Crystal record: ScTiN2 (P3m1)

The starting structure is that of TiN (Fm-3m), with 1/2 of the Ti replaced by Sc in one ordered arrangement.

Method
VASP relaxed the cell in PBEsol, with PBE PAW potentials (N, Sc_sv, Ti_sv), a 520 eV cutoff, Gaussian smearing of 0.1 eV. A copy was also relaxed with the machine-learned potential PET-OMAD-S.

Computing times, on virtual CPUs of a shared server
Method | k-points | One run
PBEsol (VASP) | 11×11×2 | 4.7 min on 1 CPU
MS2 (VASP) | 11×11×2 | 7.5 min on 2 CPUs
PET-OMAD-S | n/a | under 1 s on 1 CPU
One run is the wall time to compute the 12-atom cell from scratch, at fixed geometry with those k-points, plus any analysis of its bands, orbitals and charges, which differs between methods.

The density of states is a broadened average over interpolated bands, and can be 20% or more from the value at the Fermi level itself.

Structure
The crystal is trigonal (P3m1). Its primitive cell in extended XYZ format, in Å:
12
Lattice="3.0582 0 0 -1.5291 2.6485 0 0 0 15.0193" pbc="T T T"
N 1.529 0.883 1.402
N 0 0 3.775
N 0 1.766 6.148
N 1.529 0.883 8.786
N 0 0 11.156
N 0 1.766 13.794
Sc 0 0 0.071
Sc 0 0 7.464
Sc 1.529 0.883 12.491
Ti 0 1.766 2.601
Ti 1.529 0.883 4.946
Ti 0 1.766 9.975

Stability
At 0 K, PET-OMAD-S finds no imaginary vibration in a supercell of 48 atoms.

Properties
Property | Method and value
Formation energy (eV/atom) | PBEsol gives −2.031, PET-OMAD-S gives −2.044
Bulk modulus (GPa) | PET-OMAD-S gives 232
Density of states within 0.4 eV of E_F (states/eV per atom) | PBEsol gives 0.27